Relaxed structures: IrIn2

One point defect at a time was put into IrIn2: Ir-on-In antisite; In interstitial; Ir interstitial. The perfect cell has 24 atoms. Its lattice was held, and the atoms relaxed.

A neutral Ir-on-In antisite in IrIn2 (Fm-3m), 24-atom cell, relaxed in r2SCAN:
{"group": "F-43m", "cell": {"a": 12.705}, "sites": [["In", "4b", 0, 0, 0.5], ["In", "4c", 0.25, 0.25, 0.25], ["In", "4d", 0.25, 0.25, 0.75], ["In", "24f", 0, 0, 0.2489], ["In", "24g", 0.005, 0.25, 0.25], ["Ir", "4a", 0, 0, 0], ["Ir", "16e", 0.1186, 0.1186, 0.1186], ["Ir", "16e", 0.1252, 0.1252, 0.6252]]}

A neutral Ir-on-In antisite in IrIn2 (Fm-3m), 24-atom cell, relaxed in PBEsol:
{"group": "F-43m", "cell": {"a": 12.645}, "sites": [["In", "4b", 0, 0, 0.5], ["In", "4c", 0.25, 0.25, 0.25], ["In", "4d", 0.25, 0.25, 0.75], ["In", "24f", 0, 0, 0.2492], ["In", "24g", 0.005, 0.25, 0.25], ["Ir", "4a", 0, 0, 0], ["Ir", "16e", 0.1186, 0.1186, 0.1186], ["Ir", "16e", 0.1253, 0.1253, 0.6253]]}

A neutral In interstitial in IrIn2 (Fm-3m), 24-atom cell, relaxed in r2SCAN:
{"group": "I4mm", "cell": {"a": 8.984, "c": 12.705}, "sites": [["In", "2a", 0, 0, 0.0041], ["In", "8d", 0, 0.242, 0.3838], ["In", "8d", 0, 0.2514, 0.6308], ["In", "8d", 0, 0.2594, 0.1427], ["In", "8d", 0, 0.2754, 0.879], ["Ir", "2a", 0, 0, 0.5145], ["Ir", "2a", 0, 0, 0.7783], ["Ir", "4b", 0, 0.5, 0.0115], ["Ir", "8c", 0.2455, 0.2455, 0.7588]]}

A neutral In interstitial in IrIn2 (Fm-3m), 24-atom cell, relaxed in PBEsol:
{"group": "I4mm", "cell": {"a": 8.942, "c": 12.645}, "sites": [["In", "2a", 0, 0, 0.0042], ["In", "8d", 0, 0.2422, 0.3838], ["In", "8d", 0, 0.2518, 0.6305], ["In", "8d", 0, 0.2592, 0.1428], ["In", "8d", 0, 0.2748, 0.8794], ["Ir", "2a", 0, 0, 0.5146], ["Ir", "2a", 0, 0, 0.7767], ["Ir", "4b", 0, 0.5, 0.0115], ["Ir", "8c", 0.245, 0.245, 0.7588]]}

A neutral Ir interstitial in IrIn2 (Fm-3m), 24-atom cell, relaxed in r2SCAN:
{"group": "Fm-3m", "cell": {"a": 12.705}, "sites": [["In", "32f", 0.1218, 0.1218, 0.1218], ["In", "32f", 0.1284, 0.1284, 0.3716], ["Ir", "4b", 0, 0, 0.5], ["Ir", "8c", 0.25, 0.25, 0.25], ["Ir", "24e", 0, 0, 0.2555]]}

A neutral Ir interstitial in IrIn2 (Fm-3m), 24-atom cell, relaxed in PBEsol:
{"group": "Fm-3m", "cell": {"a": 12.645}, "sites": [["In", "32f", 0.1219, 0.1219, 0.1219], ["In", "32f", 0.1286, 0.1286, 0.3714], ["Ir", "4b", 0, 0, 0.5], ["Ir", "8c", 0.25, 0.25, 0.25], ["Ir", "24e", 0, 0, 0.2559]]}
